Ti2Au (I4/mcm)

Ti2Au was built from Zr2Au (I4/mcm) by replacing Zr by Ti.

How was it computed?
Structure relaxed by r2SCAN in our DFT code. Relaxed separately: PBEsol (our DFT code).

Computing times, on virtual CPUs of a shared AMD EPYC server
Method | k-points | One run
r2SCAN (our DFT code) | 9×9×9 | 46 s on 1 CPU
PBEsol (our DFT code) | 9×9×9 | 33 s on 1 CPU
mTASK (VASP) | 9×9×9 | not given
r2SCAN+SOC (our DFT code) | 9×9×9 | 2.1 min on 2 CPUs
HSE06 (our DFT code) | 7×7×7 | 47 s on 4 CPUs
PBEsol+DMFT (w2dynamics) | 10×10×10 | not given
One run is the wall time to compute the 6-atom cell from scratch, at fixed geometry with those k-points, plus any analysis of its bands, orbitals and charges, which differs between methods. DMFT's k-points and times are for primitive cells, which can have fewer atoms, and one run covers its bands and all the iterations of its loop.

A machine-learned potential finds that this structure, once disturbed, distorts and gains at least 59 meV per atom. The plasma energy is the unscreened one, from the bands' slopes on the Fermi surface, which was sampled on a fine grid of its own, and not on the k-mesh. It is not the plasmon's energy, which is shifted by transitions between bands. Among metals that have been measured, Drude fits to optical data mostly come within 10% of such values for simple and noble metals. They are up to about 40% lower for transition metals and their compounds, and lower still for strongly correlated ones. The mean over directions is a root mean square. Spin-orbit coupling can matter with Au: in tests on metals with 5d elements, it lowered the plasma energy by 5% typically and 17% at most. The product ρλ of resistivity and mean free path follows from the Fermi surface alone, which was sampled on a fine grid of its own, and not on the k-mesh. It assumes one mean free path λ for all electrons, and gives neither ρ nor λ by itself. The smaller it is, the less resistivity a thin film's or wire's surfaces add. As a guide to real films it is rough: among metals that have been measured, fits to resistivity against thickness match it for some, and are larger for most, at times tenfold. The mean over directions is a harmonic one, and can be far from the value in any one direction: here the values in the basal plane and along c differ by a factor of up to 1.7. Spin-orbit coupling can matter with Au: in tests on W and Pt, it raised ρλ by 10 to 25%.

Where are the atoms?
The crystal is tetragonal (I4/mcm). Its primitive cell in extended XYZ format, in Å:
6
Lattice="-3.1839 3.1839 2.6024 3.1839 -3.1839 2.6024 3.1839 3.1839 -2.6024" pbc="T T T"
Ti 4.134 0.95 0
Ti -0.95 2.234 2.602
Ti 2.234 0.95 2.602
Ti 0.95 2.234 0
Au 0 0 3.904
Au 0 0 1.301

What does the calculation predict?
Formation energy (eV/atom): r2SCAN gives −0.178, PBEsol gives −0.182
Volume per atom (Å³): r2SCAN gives 17.59, PBEsol gives 17.19
Drude plasma energy (mean over directions), in eV: r2SCAN gives 3.18, PBEsol gives 3.05
Resistivity times mean free path, ρλ (mean over directions), in 10⁻¹⁶ Ω m²: r2SCAN gives 11.3, PBEsol gives 11.8

It has no band gap in r2SCAN, and the states at the Fermi level are mainly Ti d. It has none in HSE06 either. The force field EAM disagrees on the volume per atom, giving 19.00 Å³. Dynamical mean-field theory (PBEsol+DMFT in w2dynamics; U = 3.7 eV and J = 0.57 eV on Ti d) describes the paramagnet at 600 K. Such results depend on U and J. The paramagnet is a Fermi liquid. It has a mass enhancement of 1.3 and no large unscreened d moment.

What is known of its stability?
At 0 K, PBEsol finds almost no stiffness against one strain.